Relaxed structures: Ga2TeSe

Biaxial strain was applied to Ga2TeSe in the (0001) plane. Positive strain is tensile. Indices refer to the conventional cell of the ordered crystal (P3m1). The atoms and the rest of the lattice relaxed, so that the only stress is the imposed one.

Ga2TeSe (P3m1), relaxed in r2SCAN+D3(BJ) (VASP):
{"group": "P3m1", "cell": {"a": 3.92, "c": 32.914}, "sites": [["Ga", "1a", 0, 0, 0.0427], ["Ga", "1a", 0, 0, 0.4573], ["Ga", "1a", 0, 0, 0.531], ["Ga", "1a", 0, 0, 0.9693], ["Ga", "1b", "1/3", "2/3", 0.7067], ["Ga", "1b", "1/3", "2/3", 0.7804], ["Ga", "1c", "2/3", "1/3", 0.2195], ["Ga", "1c", "2/3", "1/3", 0.2935], ["Se", "1a", 0, 0, 0.1865], ["Se", "1a", 0, 0, 0.3262], ["Se", "1a", 0, 0, 0.6738], ["Se", "1c", "2/3", "1/3", 0.4245], ["Te", "1a", 0, 0, 0.8206], ["Te", "1b", "1/3", "2/3", 0.0829], ["Te", "1b", "1/3", "2/3", 0.9289], ["Te", "1c", "2/3", "1/3", 0.5711]]}

Ga2TeSe (P3m1), -1.6% biaxial strain in the (0001) plane, relaxed in r2SCAN+D3(BJ) (VASP):
{"group": "P3m1", "cell": {"a": 3.857, "c": 33.182}, "sites": [["Ga", "1a", 0, 0, 0.0424], ["Ga", "1a", 0, 0, 0.4577], ["Ga", "1a", 0, 0, 0.5307], ["Ga", "1a", 0, 0, 0.9697], ["Ga", "1b", "1/3", "2/3", 0.7076], ["Ga", "1b", "1/3", "2/3", 0.7806], ["Ga", "1c", "2/3", "1/3", 0.2192], ["Ga", "1c", "2/3", "1/3", 0.2925], ["Se", "1a", 0, 0, 0.1857], ["Se", "1a", 0, 0, 0.3258], ["Se", "1a", 0, 0, 0.674], ["Se", "1c", "2/3", "1/3", 0.4242], ["Te", "1a", 0, 0, 0.8213], ["Te", "1b", "1/3", "2/3", 0.0832], ["Te", "1b", "1/3", "2/3", 0.9289], ["Te", "1c", "2/3", "1/3", 0.5714]]}

Ga2TeSe (P3m1), -1.6% biaxial strain in the (0001) plane, relaxed in PBE+D3(BJ) (GPAW):
{"group": "P3m1", "cell": {"a": 3.873, "c": 32.71}, "sites": [["Ga", "1a", 0, 0, 0.0427], ["Ga", "1a", 0, 0, 0.4579], ["Ga", "1a", 0, 0, 0.5327], ["Ga", "1a", 0, 0, 0.9683], ["Ga", "1b", "1/3", "2/3", 0.7072], ["Ga", "1b", "1/3", "2/3", 0.7819], ["Ga", "1c", "2/3", "1/3", 0.2174], ["Ga", "1c", "2/3", "1/3", 0.2925], ["Se", "1a", 0, 0, 0.1825], ["Se", "1a", 0, 0, 0.3272], ["Se", "1a", 0, 0, 0.6722], ["Se", "1c", "2/3", "1/3", 0.423], ["Te", "1a", 0, 0, 0.824], ["Te", "1b", "1/3", "2/3", 0.0848], ["Te", "1b", "1/3", "2/3", 0.9261], ["Te", "1c", "2/3", "1/3", 0.5747]]}

Ga2TeSe (P3m1), -0.8% biaxial strain in the (0001) plane, relaxed in r2SCAN+D3(BJ) (VASP):
{"group": "P3m1", "cell": {"a": 3.889, "c": 33.067}, "sites": [["Ga", "1a", 0, 0, 0.0425], ["Ga", "1a", 0, 0, 0.4576], ["Ga", "1a", 0, 0, 0.531], ["Ga", "1a", 0, 0, 0.9695], ["Ga", "1b", "1/3", "2/3", 0.7075], ["Ga", "1b", "1/3", "2/3", 0.7808], ["Ga", "1c", "2/3", "1/3", 0.219], ["Ga", "1c", "2/3", "1/3", 0.2926], ["Se", "1a", 0, 0, 0.1858], ["Se", "1a", 0, 0, 0.3256], ["Se", "1a", 0, 0, 0.6742], ["Se", "1c", "2/3", "1/3", 0.4244], ["Te", "1a", 0, 0, 0.8212], ["Te", "1b", "1/3", "2/3", 0.083], ["Te", "1b", "1/3", "2/3", 0.9289], ["Te", "1c", "2/3", "1/3", 0.5714]]}

Ga2TeSe (P3m1), -0.8% biaxial strain in the (0001) plane, relaxed in PBE+D3(BJ) (GPAW):
{"group": "P3m1", "cell": {"a": 3.904, "c": 32.557}, "sites": [["Ga", "1a", 0, 0, 0.0431], ["Ga", "1a", 0, 0, 0.4577], ["Ga", "1a", 0, 0, 0.5328], ["Ga", "1a", 0, 0, 0.9682], ["Ga", "1b", "1/3", "2/3", 0.7068], ["Ga", "1b", "1/3", "2/3", 0.782], ["Ga", "1c", "2/3", "1/3", 0.2172], ["Ga", "1c", "2/3", "1/3", 0.2927], ["Se", "1a", 0, 0, 0.1826], ["Se", "1a", 0, 0, 0.3271], ["Se", "1a", 0, 0, 0.6722], ["Se", "1c", "2/3", "1/3", 0.4231], ["Te", "1a", 0, 0, 0.8238], ["Te", "1b", "1/3", "2/3", 0.0848], ["Te", "1b", "1/3", "2/3", 0.9263], ["Te", "1c", "2/3", "1/3", 0.5746]]}

Ga2TeSe (P3m1), +0.8% biaxial strain in the (0001) plane, relaxed in r2SCAN+D3(BJ) (VASP):
{"group": "P3m1", "cell": {"a": 3.951, "c": 32.731}, "sites": [["Ga", "1a", 0, 0, 0.043], ["Ga", "1a", 0, 0, 0.4571], ["Ga", "1a", 0, 0, 0.5313], ["Ga", "1a", 0, 0, 0.9692], ["Ga", "1b", "1/3", "2/3", 0.7069], ["Ga", "1b", "1/3", "2/3", 0.7811], ["Ga", "1c", "2/3", "1/3", 0.2187], ["Ga", "1c", "2/3", "1/3", 0.2932], ["Se", "1a", 0, 0, 0.1861], ["Se", "1a", 0, 0, 0.3256], ["Se", "1a", 0, 0, 0.6742], ["Se", "1c", "2/3", "1/3", 0.4245], ["Te", "1a", 0, 0, 0.821], ["Te", "1b", "1/3", "2/3", 0.083], ["Te", "1b", "1/3", "2/3", 0.9291], ["Te", "1c", "2/3", "1/3", 0.5712]]}

Ga2TeSe (P3m1), +0.8% biaxial strain in the (0001) plane, relaxed in PBE+D3(BJ) (GPAW):
{"group": "P3m1", "cell": {"a": 3.967, "c": 32.224}, "sites": [["Ga", "1a", 0, 0, 0.0437], ["Ga", "1a", 0, 0, 0.4572], ["Ga", "1a", 0, 0, 0.5332], ["Ga", "1a", 0, 0, 0.968], ["Ga", "1b", "1/3", "2/3", 0.7061], ["Ga", "1b", "1/3", "2/3", 0.7822], ["Ga", "1c", "2/3", "1/3", 0.2169], ["Ga", "1c", "2/3", "1/3", 0.2932], ["Se", "1a", 0, 0, 0.1829], ["Se", "1a", 0, 0, 0.327], ["Se", "1a", 0, 0, 0.6722], ["Se", "1c", "2/3", "1/3", 0.4232], ["Te", "1a", 0, 0, 0.8234], ["Te", "1b", "1/3", "2/3", 0.0849], ["Te", "1b", "1/3", "2/3", 0.9265], ["Te", "1c", "2/3", "1/3", 0.5744]]}

Ga2TeSe (P3m1), +1.6% biaxial strain in the (0001) plane, relaxed in r2SCAN+D3(BJ) (VASP):
{"group": "P3m1", "cell": {"a": 3.983, "c": 32.61}, "sites": [["Ga", "1a", 0, 0, 0.0432], ["Ga", "1a", 0, 0, 0.4569], ["Ga", "1a", 0, 0, 0.5314], ["Ga", "1a", 0, 0, 0.969], ["Ga", "1b", "1/3", "2/3", 0.7067], ["Ga", "1b", "1/3", "2/3", 0.7812], ["Ga", "1c", "2/3", "1/3", 0.2185], ["Ga", "1c", "2/3", "1/3", 0.2933], ["Se", "1a", 0, 0, 0.1862], ["Se", "1a", 0, 0, 0.3254], ["Se", "1a", 0, 0, 0.6744], ["Se", "1c", "2/3", "1/3", 0.4247], ["Te", "1a", 0, 0, 0.8208], ["Te", "1b", "1/3", "2/3", 0.0829], ["Te", "1b", "1/3", "2/3", 0.9292], ["Te", "1c", "2/3", "1/3", 0.571]]}

Ga2TeSe (P3m1), +1.6% biaxial strain in the (0001) plane, relaxed in PBE+D3(BJ) (GPAW):
{"group": "P3m1", "cell": {"a": 3.998, "c": 32.044}, "sites": [["Ga", "1a", 0, 0, 0.044], ["Ga", "1a", 0, 0, 0.4569], ["Ga", "1a", 0, 0, 0.5334], ["Ga", "1a", 0, 0, 0.9678], ["Ga", "1b", "1/3", "2/3", 0.7058], ["Ga", "1b", "1/3", "2/3", 0.7823], ["Ga", "1c", "2/3", "1/3", 0.2166], ["Ga", "1c", "2/3", "1/3", 0.2935], ["Se", "1a", 0, 0, 0.183], ["Se", "1a", 0, 0, 0.3269], ["Se", "1a", 0, 0, 0.6722], ["Se", "1c", "2/3", "1/3", 0.4233], ["Te", "1a", 0, 0, 0.8233], ["Te", "1b", "1/3", "2/3", 0.085], ["Te", "1b", "1/3", "2/3", 0.9266], ["Te", "1c", "2/3", "1/3", 0.5744]]}

Ga2TeSe (P3m1), +1.6% biaxial strain in the (0001) plane, other dimensions held, relaxed in r2SCAN+D3(BJ) (VASP):
{"group": "P3m1", "cell": {"a": 3.983, "c": 32.899}, "sites": [["Ga", "1a", 0, 0, 0.0431], ["Ga", "1a", 0, 0, 0.4573], ["Ga", "1a", 0, 0, 0.5312], ["Ga", "1a", 0, 0, 0.9695], ["Ga", "1b", "1/3", "2/3", 0.7069], ["Ga", "1b", "1/3", "2/3", 0.7808], ["Ga", "1c", "2/3", "1/3", 0.2187], ["Ga", "1c", "2/3", "1/3", 0.2929], ["Se", "1a", 0, 0, 0.1866], ["Se", "1a", 0, 0, 0.3248], ["Se", "1a", 0, 0, 0.6748], ["Se", "1c", "2/3", "1/3", 0.4252], ["Te", "1a", 0, 0, 0.8202], ["Te", "1b", "1/3", "2/3", 0.0825], ["Te", "1b", "1/3", "2/3", 0.9299], ["Te", "1c", "2/3", "1/3", 0.5705]]}

Ga2TeSe (P3m1), +1.6% biaxial strain in the (0001) plane, other dimensions held, relaxed in PBE+D3(BJ) (GPAW):
{"group": "P3m1", "cell": {"a": 3.998, "c": 32.414}, "sites": [["Ga", "1a", 0, 0, 0.0435], ["Ga", "1a", 0, 0, 0.4573], ["Ga", "1a", 0, 0, 0.5331], ["Ga", "1a", 0, 0, 0.9681], ["Ga", "1b", "1/3", "2/3", 0.7063], ["Ga", "1b", "1/3", "2/3", 0.7821], ["Ga", "1c", "2/3", "1/3", 0.217], ["Ga", "1c", "2/3", "1/3", 0.2931], ["Se", "1a", 0, 0, 0.1836], ["Se", "1a", 0, 0, 0.3263], ["Se", "1a", 0, 0, 0.6729], ["Se", "1c", "2/3", "1/3", 0.4239], ["Te", "1a", 0, 0, 0.8228], ["Te", "1b", "1/3", "2/3", 0.0842], ["Te", "1b", "1/3", "2/3", 0.9272], ["Te", "1c", "2/3", "1/3", 0.5737]]}
